Hexagonal PdCu2Sn2 from first principles

The starting structure is that of Pd2AuSn2 (P3m1), with half of the Pd replaced by Cu and Au replaced by Cu in one ordered arrangement.

Method
r2SCAN: meta-GGA DFT (our DFT code), gave the structure
PBEsol: plane-wave DFT (our DFT code), relaxed for itself

Computing times, on virtual CPUs of a shared AMD EPYC server
Method | k-points | One run
r2SCAN (our DFT code) | 10×10×8 | 63 s on 1 CPU
PBEsol (our DFT code) | 10×10×8 | 36 s on 1 CPU
MS0 (VASP) | 10×10×8 | not given
MS2 (GPAW) | 10×10×8 | not given
HSE06 (our DFT code) | 8×8×7 | 58 s on 6 CPUs
HSE03 (our DFT code) | 8×8×7 | 38 s on 6 CPUs
One run is the wall time to compute the 5-atom cell from scratch, at fixed geometry with those k-points, plus any analysis of its bands, orbitals and charges, which differs between methods.

The plasma energy is the unscreened one, from the bands' slopes on the Fermi surface, which was sampled on a fine grid of its own, and not on the k-mesh. It is not the plasmon's energy, which is shifted by transitions between bands. Among metals that have been measured, Drude fits to optical data mostly come within 10% of such values for simple and noble metals. They are up to about 40% lower for transition metals and their compounds, and lower still for strongly correlated ones. The mean over directions is a root mean square. The product ρλ of resistivity and mean free path follows from the Fermi surface alone, which was sampled on a fine grid of its own, and not on the k-mesh. It assumes one mean free path λ for all electrons, and gives neither ρ nor λ by itself. The smaller it is, the less resistivity a thin film's or wire's surfaces add. As a guide to real films it is rough: among metals that have been measured, fits to resistivity against thickness match it for some, and are larger for most, at times tenfold. The mean over directions is a harmonic one.

Properties
Property | Method and value
Formation energy (eV/atom) | r2SCAN gives −0.082, PBEsol gives −0.138
Volume per atom (Å³) | r2SCAN gives 17.99, PBEsol gives 17.68
Drude plasma energy (mean over directions), in eV | r2SCAN gives 5.87, PBEsol gives 5.76
Resistivity times mean free path, ρλ (mean over directions), in 10⁻¹⁶ Ω m² | r2SCAN gives 14.0, PBEsol gives 13.7

It has no band gap in r2SCAN. It has none in HSE06 or HSE03 either.

Stability
At 0 K, PBEsol finds an imaginary vibration in a supercell of 160 atoms, which may only come from too few k-points.

Structure
data_PdCu2Sn2
_symmetry_space_group_name_H-M 'P-6m2'
_symmetry_Int_Tables_number 187
_cell_length_a 4.436
_cell_length_b 4.436
_cell_length_c 5.276
_cell_angle_alpha 90
_cell_angle_beta 90
_cell_angle_gamma 120
loop_
_atom_site_label
_atom_site_fract_x
_atom_site_fract_y
_atom_site_fract_z
Cu1 0.6667 0.3333 0.2391
Pd1 0 0 0.5
Sn1 0 0 0
Sn2 0.3333 0.6667 0.5